Relaxed structures: Zr2SbP

In Zr2SbP, one Zr atom in 16 was replaced by Sc or Hf. All runs used one cell of 32 atoms, in which the atoms and the lattice relaxed.

Sc substituting for Zr in Zr2SbP (P63/mmc), 1 in 16, relaxed in r2SCAN:
{"group": "P3m1", "cell": {"a": 7.685, "c": 13.343}, "sites": [["P", "1b", "1/3", "2/3", 0.0003], ["P", "1b", "1/3", "2/3", 0.5003], ["P", "3d", 0.3318, 0.1659, 0.5006], ["P", "3d", 0.3334, 0.1667, 0.9997], ["Sb", "1a", 0, 0, 0.2499], ["Sb", "1c", "2/3", "1/3", 0.7503], ["Sb", "3d", 0.1665, 0.333, 0.7503], ["Sb", "3d", 0.5001, 0.0001, 0.2496], ["Sc", "1a", 0, 0, 0.606], ["Zr", "1a", 0, 0, 0.8965], ["Zr", "1c", "2/3", "1/3", 0.1028], ["Zr", "1c", "2/3", "1/3", 0.396], ["Zr", "3d", 0.0009, 0.5004, 0.8966], ["Zr", "3d", 0.1665, 0.333, 0.1029], ["Zr", "3d", 0.1672, 0.3344, 0.3962], ["Zr", "3d", 0.5001, 0.0001, 0.6033]]}

Sc substituting for Zr in Zr2SbP (P63/mmc), 1 in 16, relaxed in PBEsol:
{"group": "P3m1", "cell": {"a": 7.574, "c": 13.283}, "sites": [["P", "1b", "1/3", "2/3", 0.0002], ["P", "1b", "1/3", "2/3", 0.5003], ["P", "3d", 0.3313, 0.1656, 0.5007], ["P", "3d", 0.3335, 0.1667, 0.9997], ["Sb", "1a", 0, 0, 0.2498], ["Sb", "1c", "2/3", "1/3", 0.7503], ["Sb", "3d", 0.1663, 0.3325, 0.7502], ["Sb", "3d", 0.5001, 0.0003, 0.2497], ["Sc", "1a", 0, 0, 0.6052], ["Zr", "1a", 0, 0, 0.897], ["Zr", "1c", "2/3", "1/3", 0.1025], ["Zr", "1c", "2/3", "1/3", 0.3967], ["Zr", "3d", 0.0008, 0.5004, 0.8969], ["Zr", "3d", 0.1665, 0.3331, 0.1027], ["Zr", "3d", 0.1671, 0.3343, 0.3965], ["Zr", "3d", 0.5001, 0.0002, 0.603]]}

Hf substituting for Zr in Zr2SbP (P63/mmc), 1 in 16, relaxed in r2SCAN:
{"group": "P3m1", "cell": {"a": 7.687, "c": 13.297}, "sites": [["Hf", "1a", 0, 0, 0.6027], ["P", "1b", "1/3", "2/3", 0.5], ["P", "1b", "1/3", "2/3", 0.9997], ["P", "3d", 0.3311, 0.1655, 0.501], ["P", "3d", 0.3335, 0.1667, 0.9998], ["Sb", "1a", 0, 0, 0.25], ["Sb", "1c", "2/3", "1/3", 0.7498], ["Sb", "3d", 0.1659, 0.3318, 0.7493], ["Sb", "3d", 0.5003, 0.0005, 0.2502], ["Zr", "1a", 0, 0, 0.8971], ["Zr", "1c", "2/3", "1/3", 0.1027], ["Zr", "1c", "2/3", "1/3", 0.3981], ["Zr", "3d", 0.0004, 0.5002, 0.603], ["Zr", "3d", 0.1667, 0.3334, 0.1028], ["Zr", "3d", 0.1668, 0.3335, 0.3972], ["Zr", "3d", 0.5, 0, 0.8966]]}

Hf substituting for Zr in Zr2SbP (P63/mmc), 1 in 16, relaxed in PBEsol:
{"group": "P3m1", "cell": {"a": 7.578, "c": 13.239}, "sites": [["Hf", "1a", 0, 0, 0.6025], ["P", "1b", "1/3", "2/3", 0.5], ["P", "1b", "1/3", "2/3", 0.9997], ["P", "3d", 0.3315, 0.1658, 0.5008], ["P", "3d", 0.3335, 0.1667, 0.9998], ["Sb", "1a", 0, 0, 0.25], ["Sb", "1c", "2/3", "1/3", 0.7498], ["Sb", "3d", 0.166, 0.332, 0.7494], ["Sb", "3d", 0.5002, 0.0004, 0.2502], ["Zr", "1a", 0, 0, 0.8974], ["Zr", "1c", "2/3", "1/3", 0.1025], ["Zr", "1c", "2/3", "1/3", 0.3982], ["Zr", "3d", 0.0004, 0.5002, 0.6028], ["Zr", "3d", 0.1667, 0.3334, 0.1026], ["Zr", "3d", 0.1667, 0.3335, 0.3974], ["Zr", "3d", 0.5, 0, 0.8969]]}
